Relaxed structures from a DFT study of interstitial Ag in HfO2 (Pca21)

They can include metastable forms and reference structures, such as a clean host or a free molecule. Learned potentials proposed many of the starting structures, and made any amorphous part.

A periodic cell (AgHf32O64, charge -2, atomic moments summing to 0.8 μB), relaxed in r2SCAN:
97
Lattice="10.4923 0 0 5.2462 -10.0601 0 5.2462 0 -10.1175" pbc="T T T"
Hf 10.668 -3.854 -10.079
Hf 13.219 -6.037 -9.925
Hf 10.41 -8.433 -9.606
O 11.208 -6.53 -9.188
O 12.343 -4.494 -9.098
O 11.851 -0.216 -8.951
O 14.488 -9.876 -8.934
O 19.644 -9.893 -8.88
O 17.212 -5.275 -8.872
O 6.527 -0.288 -8.922
O 14.702 -4.912 -8.837
O 9.252 -4.805 -8.831
O 8.685 -7.348 -8.504
O 13.834 -2.139 -8.393
O 16.436 -7.931 -8.335
O 5.932 -2.914 -8.316
O 8.509 -2.152 -8.326
O 11.118 -2.799 -8.22
O 13.74 -7.091 -8.073
Hf 5.094 -1.162 -7.677
Hf 18.139 -8.98 -7.648
Hf 12.898 -8.921 -7.601
Hf 15.605 -6.25 -7.576
Hf 7.69 -3.858 -7.624
Hf 10.26 -1.155 -7.644
O 10.919 -8.293 -7.533
Hf 10.254 -6.237 -7.468
Hf 13.057 -3.705 -7.478
O 9.079 -9.92 -6.382
O 14.332 -9.873 -6.37
O 11.712 -5.217 -6.436
O 11.709 -0.22 -6.44
O 6.47 -5.25 -6.344
O 9.045 -4.863 -6.314
O 14.361 -4.847 -6.323
O 6.518 -0.348 -6.333
O 7.189 -7.922 -5.855
O 4.49 -2.267 -5.904
O 7.174 -2.913 -5.781
O 9.776 -2.185 -5.794
O 15.091 -7.189 -5.747
O 12.369 -2.873 -5.703
O 12.509 -7.97 -5.647
O 9.756 -7.156 -5.623
Hf 10.72 -8.897 -5.204
Hf 15.88 -8.935 -5.15
Hf 13.311 -6.22 -5.096
Hf 5.431 -3.886 -5.096
Hf 10.629 -3.874 -5.053
Hf 8.046 -1.211 -5.073
Hf 13.331 -1.215 -5.118
Hf 8.001 -6.23 -5.034
O 11.843 -0.278 -3.992
O 9.33 -9.939 -3.918
O 11.908 -5.231 -3.868
O 14.531 -9.873 -3.848
O 6.649 -5.232 -3.811
O 9.268 -4.874 -3.789
O 14.537 -4.854 -3.815
O 6.673 -0.187 -3.83
O 5.979 -7.932 -3.377
O 11.161 -7.912 -3.259
O 8.539 -7.233 -3.257
O 13.814 -7.188 -3.314
O 5.941 -2.855 -3.346
O 3.335 -2.185 -3.291
O 8.579 -2.208 -3.292
O 11.174 -2.907 -3.23
Hf 7.703 -9.02 -2.85
Hf 12.963 -8.871 -2.579
Hf 5.092 -6.254 -2.566
Hf 12.94 -3.876 -2.582
Hf 5.126 -1.186 -2.563
Hf 10.265 -6.269 -2.521
Hf 7.679 -3.867 -2.536
Hf 10.319 -1.165 -2.526
O 1.444 -0.443 -1.517
O 9.159 -9.855 -1.385
O 14.285 -9.945 -1.356
O 11.697 -5.263 -1.323
O 6.421 -5.192 -1.308
O 3.837 -4.84 -1.3
O 9.058 -4.801 -1.251
O 6.465 -0.157 -1.333
O 4.387 -7.285 -0.948
O 7.081 -2.739 -0.899
O 12.372 -7.869 -0.762
O 9.757 -7.179 -0.676
O 1.957 -2.972 -0.698
O 4.538 -2.169 -0.744
O 9.803 -2.193 -0.732
Ag 7.548 -8.468 -0.36
Hf 10.675 -8.895 -0.078
Hf 13.279 -6.16 -0.087
Hf 2.773 -1.224 -0.086
Hf 8.035 -1.167 -0.1
Hf 10.668 -3.89 -0.035
